Relaxed structures: SnSi5C4Ge2

In SnSi5C4Ge2, one Ge atom in 4 (next to 3 Si and 1 Sn) was replaced by As or Sb. All runs used one cell of 24 atoms, in which the atoms and the lattice relaxed.

SnSi5C4Ge2 (R3), relaxed in PBEsol (GPAW):
{"group": "R3", "cell": {"a": 5.938, "c": 16.914}, "sites": [["C", "3a", 0, 0, 0.5425], ["C", "9b", 0.0054, 0.3836, 0.0435], ["Ge", "3a", 0, 0, 0.2016], ["Ge", "3a", 0, 0, 0.8742], ["Si", "3a", 0, 0, 0.34], ["Si", "3a", 0, 0, 0.6689], ["Si", "9b", 0.0115, 0.2886, 0.4909], ["Sn", "3a", 0, 0, 0.0197]]}

As substituting for Ge (next to 3 Si and 1 Sn) in SnSi5C4Ge2 (R3), 1 in 4, relaxed in r2SCAN (VASP):
24
Lattice="2.9801 5.1616 0 5.9601 0 0 0 -3.4411 -11.1916" pbc="T T T"
Si 2.98 -1.721 -11.16
Si 5.96 0 -11.085
Sn 2.98 1.721 -10.839
C 4.804 -1.398 -10.46
C 1.788 -0.302 -10.46
C 5.328 1.7 -10.46
Si 5.063 -1.426 -8.578
Si 1.683 -0.064 -8.578
Si 5.174 1.49 -8.578
Ge 2.98 1.721 -7.824
As 2.98 -1.721 -7.687
C 5.96 0 -7.706
Si 5.96 0 -5.534
Si 2.98 1.721 -5.487
Sn 5.96 3.441 -5.145
C 1.842 0.307 -4.875
C 4.774 1.442 -4.875
C 8.285 3.413 -4.875
Si 2.07 0.301 -2.944
Si 4.665 1.642 -2.944
Si 8.166 3.219 -2.944
Ge 5.96 3.441 -2.234
Ge 5.96 0 -2.113
C 2.98 1.721 -2.094

As substituting for Ge (next to 3 Si and 1 Sn) in SnSi5C4Ge2 (R3), 1 in 4, relaxed in PBEsol (GPAW):
24
Lattice="2.9779 5.1578 0 5.9557 0 0 0 -3.4385 -11.2052" pbc="T T T"
Si 2.978 -1.719 -11.183
Si 5.956 0 -11.098
Sn 2.978 1.719 -10.846
C 4.806 -1.411 -10.479
C 1.797 -0.29 -10.479
C 5.308 1.701 -10.479
Si 5.061 -1.418 -8.589
Si 1.675 -0.065 -8.589
Si 5.175 1.484 -8.589
Ge 2.978 1.719 -7.831
As 2.978 -1.719 -7.686
C 5.956 0 -7.695
Si 5.956 0 -5.548
Si 2.978 1.719 -5.491
Sn 5.956 3.439 -5.141
C 1.841 0.301 -4.887
C 4.775 1.444 -4.887
C 8.274 3.414 -4.887
Si 2.074 0.309 -2.955
Si 4.651 1.642 -2.955
Si 8.164 3.207 -2.955
Ge 5.956 3.439 -2.239
Ge 5.956 0 -2.107
C 2.978 1.719 -2.075

Sb substituting for Ge (next to 3 Si and 1 Sn) in SnSi5C4Ge2 (R3), 1 in 4, relaxed in r2SCAN (VASP):
24
Lattice="3.0041 5.2033 0 6.0082 0 0 0 -3.4688 -11.4081" pbc="T T T"
Si 6.008 0 -11.343
Sn 3.004 1.734 -11.151
C 4.89 -1.474 -10.708
C 1.836 -0.231 -10.708
C 5.29 1.706 -10.708
Si 5.196 -1.467 -8.81
Si 1.677 0.03 -8.81
Si 5.143 1.437 -8.81
C 6.008 0 -8.006
Ge 3.004 1.734 -7.94
Sb 3.004 -1.734 -7.765
Si 6.008 0 -5.481
Si 3.004 1.734 -5.546
Sn 6.008 3.469 -5.083
C 1.814 0.399 -4.908
C 4.756 1.372 -4.908
C 8.451 3.433 -4.908
Si 2.086 0.328 -2.99
Si 4.682 1.643 -2.99
Si 8.253 3.233 -2.99
Ge 6.008 3.469 -2.294
Ge 6.008 0 -2.19
C 3.004 1.734 -2.108
Si 3.004 1.734 -0.004

Sb substituting for Ge (next to 3 Si and 1 Sn) in SnSi5C4Ge2 (R3), 1 in 4, relaxed in PBEsol (GPAW):
24
Lattice="3.0012 5.1983 0 6.0024 0 0 0 -3.4655 -11.3215" pbc="T T T"
Si 3.001 -1.733 -11.306
Si 6.002 0 -11.241
Sn 3.001 1.733 -11.001
C 4.866 -1.437 -10.619
C 1.812 -0.265 -10.619
C 5.326 1.702 -10.619
Si 5.198 -1.444 -8.729
Si 1.652 0.026 -8.729
Si 5.154 1.418 -8.729
Ge 3.001 1.733 -7.901
C 6.002 0 -7.819
Sb 3.001 -1.733 -7.722
Si 6.002 0 -5.559
Si 3.001 1.733 -5.525
Sn 6.002 3.465 -5.067
C 1.836 0.344 -4.907
C 4.787 1.418 -4.907
C 8.383 3.436 -4.907
Si 2.087 0.326 -2.976
Si 4.676 1.645 -2.976
Si 8.242 3.227 -2.976
Ge 6.002 3.466 -2.27
Ge 6.002 0 -2.144
C 3.001 1.733 -2.084
